Crystal record: Al3InB2P2As4 (C2)

Al3InB2P2As4 was modelled from In2GaPAs2 (I-4m2; itself made from InAs by substitution) by replacing Ga by B, then replacing 75% of the In by Al in an ordered pattern.

PBE: plane-wave DFT (GPAW), gave the structure
MACE-MPA-0+D3(BJ): machine-learned potential, relaxed for itself

Computing times, on virtual CPUs of a shared server
Method | k-points | One run
PBE (GPAW) | 4×4×4 | 3.3 min on 2 CPUs
MACE-MPA-0+D3(BJ) | n/a | under 1 s on 1 CPU
One run is the wall time to compute the 12-atom cell from scratch, at fixed geometry with those k-points, plus any analysis of its bands, orbitals and charges, which differs between methods.

The formation energy's elemental references include orthorhombic P.

The crystal is monoclinic (C2). Its primitive cell in POSCAR format:
Al3InB2P2As4
1.0
3.7916 -3.7935 0
3.7905 3.7925 0
1.8958 -1.8967 8.389
P B As Al In
2 2 4 3 1
Direct
0.9814 0.0154 0.0095
0.5091 0.4846 0.0095
0.5025 0.25 0.4951
0.0015 0.75 0.497
0.8208 0.5046 0.3598
0.3193 0.9954 0.3598
0.6932 0.0097 0.6309
0.1758 0.4903 0.6309
0.1613 0.25 0.1773
0.6629 0.75 0.1743
0.8372 0.25 0.8256
0.335 0.75 0.83

Property | PBE | MACE-MPA-0+D3(BJ)
Band gap (eV) | 0.75 | n/a
Formation energy (eV/atom) | −0.142 | −0.094
Volume per atom (Å³) | 20.10 | 19.70
Bulk modulus (GPa) | n/a | 85
Harmonic-mean hole mass (m_e) | 0.26 | n/a

In PBE the gap is direct in this ordered cell; the valence edge is mainly As p.

At 0 K, MACE-MPA-0+D3(BJ) finds no imaginary vibration in a supercell of 48 atoms. Its PBE energy of mixing from In2BPAs2 and Al2BPAs2 in the I-4m2 structure is +5 meV/atom.